Computed properties of GaAl3AsP2Bi (Cm)

This crystal was modelled from GaAl3P3Sb (R3m; itself made from AlP by substitution) by replacing Sb by Bi, then replacing 33.3% of the P by As in an ordered pattern.

Our DFT code relaxed the cell in HSE06, with our DFT code's soft PAW datasets, plane waves to 420 eV, Gaussian smearing of 0.02 eV. A copy was also relaxed with r2SCAN (our DFT code) and the machine-learned potential PET-OMAD-S.

Computing times, on virtual CPUs of a shared Intel Xeon server
Method | k-points | One run
HSE06 (our DFT code) | 4×4×4 | 3.6 min on 2 CPUs
r2SCAN (our DFT code) | 4×4×4 | 2.2 min on 1 CPU
r2SCAN+D3(BJ) (GPAW) | 4×4×4 | not given
HISS (our DFT code) | 3×3×3 | 3.6 min on 1 CPU
PET-OMAD-S | n/a | under 1 s on 1 CPU
One run is the wall time to compute the 8-atom cell from scratch, at fixed geometry with those k-points, plus any analysis of its bands, orbitals and charges, which differs between methods. Semilocal runs correct the energies, forces and stresses of HISS (our DFT code) for a coarse k-mesh, and a single run's time leaves them out.

Spin-orbit coupling is left out of the properties listed below, though the crystal holds Bi. The formation energy's elemental references include orthorhombic P.

data_GaAl3AsP2Bi
_symmetry_space_group_name_H-M 'Cm'
_symmetry_Int_Tables_number 8
_cell_length_a 8.101
_cell_length_b 8.11
_cell_length_c 5.745
_cell_angle_alpha 90
_cell_angle_beta 90.11
_cell_angle_gamma 90
loop_
_atom_site_label
_atom_site_fract_x
_atom_site_fract_y
_atom_site_fract_z
Al1 0.9888 0 0.5236
Al2 0.251 0.2622 0.9796
As1 0.7515 0 0.251
P1 0.0008 0.2505 0.7509
Ga1 0.509 0 0.5165
Bi1 0.247 0 0.2479

Property | Method and value
Band gap (eV) | HSE06 gives 0.79, r2SCAN gives 0.51
Formation energy (eV/atom) | HSE06 gives −0.408, r2SCAN gives −0.405, PET-OMAD-S gives −0.262
Volume per atom (Å³) | HSE06 gives 23.59, r2SCAN gives 23.60, PET-OMAD-S gives 23.44
Bulk modulus (GPa) | HSE06 gives 72, r2SCAN gives 71, PET-OMAD-S gives 64

In HSE06 the gap is direct. LDA in the program VASP disagrees on the band gap, giving 0.10 eV. Local-orbital PBEsol in the program CP2K disagrees on the band gap, giving 0.11 eV.

At 0 K, PBEsol in our DFT code finds no imaginary vibration at the zone centre.